Relaxed structures: Pd2AgSn2

In Pd2AgSn2, every Pd atom was replaced by Ni, In or Au. Each began in the structure of Pd2AgSn2, and the atoms and the lattice relaxed within its symmetry.

Pd2AgSn2 (P3m1), relaxed in r2SCAN (our DFT code):
{"group": "P3m1", "cell": {"a": 4.465, "c": 5.639}, "sites": [["Ag", "1b", "1/3", "2/3", 0.0145], ["Pd", "1b", "1/3", "2/3", 0.504], ["Pd", "1c", "2/3", "1/3", 0.7823], ["Sn", "1a", 0, 0, 0.6772], ["Sn", "1c", "2/3", "1/3", 0.272]]}

Pd2AgSn2 (P3m1), relaxed in BLYP (VASP):
{"group": "P3m1", "cell": {"a": 4.61, "c": 5.896}, "sites": [["Ag", "1b", "1/3", "2/3", 0.0179], ["Pd", "1b", "1/3", "2/3", 0.5023], ["Pd", "1c", "2/3", "1/3", 0.7883], ["Sn", "1a", 0, 0, 0.671], ["Sn", "1c", "2/3", "1/3", 0.2705]]}

Ni2AgSn2 (P3m1), relaxed in BLYP (VASP):
{"group": "P3m1", "cell": {"a": 4.418, "c": 5.557}, "sites": [["Ag", "1b", "1/3", "2/3", 0.0166], ["Ni", "1b", "1/3", "2/3", 0.5129], ["Ni", "1c", "2/3", "1/3", 0.7632], ["Sn", "1a", 0, 0, 0.6841], ["Sn", "1c", "2/3", "1/3", 0.2732]]}

In2AgSn2 (P3m1), relaxed in PBEsol (our DFT code):
{"group": "P3m1", "cell": {"a": 4.469, "c": 7.427}, "sites": [["Ag", "1b", "1/3", "2/3", 0.8578], ["In", "1b", "1/3", "2/3", 0.2445], ["In", "1c", "2/3", "1/3", 0.0073], ["Sn", "1a", 0, 0, 0.6898], ["Sn", "1c", "2/3", "1/3", 0.4506]]}

In2AgSn2 (P3m1), relaxed in BLYP (VASP):
{"group": "P3m1", "cell": {"a": 4.848, "c": 7.559}, "sites": [["Ag", "1b", "1/3", "2/3", 0.8649], ["In", "1b", "1/3", "2/3", 0.2632], ["In", "1c", "2/3", "1/3", 0.993], ["Sn", "1a", 0, 0, 0.6714], ["Sn", "1c", "2/3", "1/3", 0.4575]]}

Au2AgSn2 (P3m1), relaxed in r2SCAN (our DFT code):
{"group": "P3m1", "cell": {"a": 4.512, "c": 6.36}, "sites": [["Ag", "1b", "1/3", "2/3", 0.0043], ["Au", "1b", "1/3", "2/3", 0.4521], ["Au", "1c", "2/3", "1/3", 0.8409], ["Sn", "1a", 0, 0, 0.6706], ["Sn", "1c", "2/3", "1/3", 0.2819]]}

Au2AgSn2 (P3m1), relaxed in PBEsol (our DFT code):
{"group": "P3m1", "cell": {"a": 4.534, "c": 6.101}, "sites": [["Ag", "1b", "1/3", "2/3", 0.997], ["Au", "1b", "1/3", "2/3", 0.4602], ["Au", "1c", "2/3", "1/3", 0.8319], ["Sn", "1a", 0, 0, 0.6769], ["Sn", "1c", "2/3", "1/3", 0.284]]}

Au2AgSn2 (P3m1), relaxed in BLYP (VASP) (doubtful: it relaxed to a cell whose proportions differ from the given one's by over 8%):
{"group": "P3m1", "cell": {"a": 4.538, "c": 7.191}, "sites": [["Ag", "1b", "1/3", "2/3", 0.0229], ["Au", "1b", "1/3", "2/3", 0.4393], ["Au", "1c", "2/3", "1/3", 0.8542], ["Sn", "1a", 0, 0, 0.6629], ["Sn", "1c", "2/3", "1/3", 0.2707]]}

Au2AgSn2 (P3m1), held on the lattice of Pd2AgSn2, relaxed in r2SCAN (our DFT code):
{"group": "P3m1", "cell": {"a": 4.465, "c": 5.639}, "sites": [["Ag", "1b", "1/3", "2/3", 0.9915], ["Au", "1b", "1/3", "2/3", 0.4675], ["Au", "1c", "2/3", "1/3", 0.8204], ["Sn", "1a", 0, 0, 0.683], ["Sn", "1c", "2/3", "1/3", 0.2877]]}

Au2AgSn2 (P3m1), held on the lattice of Pd2AgSn2, relaxed in BLYP (VASP):
{"group": "P3m1", "cell": {"a": 4.609, "c": 5.899}, "sites": [["Ag", "1b", "1/3", "2/3", 0.9873], ["Au", "1b", "1/3", "2/3", 0.4583], ["Au", "1c", "2/3", "1/3", 0.8337], ["Sn", "1a", 0, 0, 0.6767], ["Sn", "1c", "2/3", "1/3", 0.294]]}
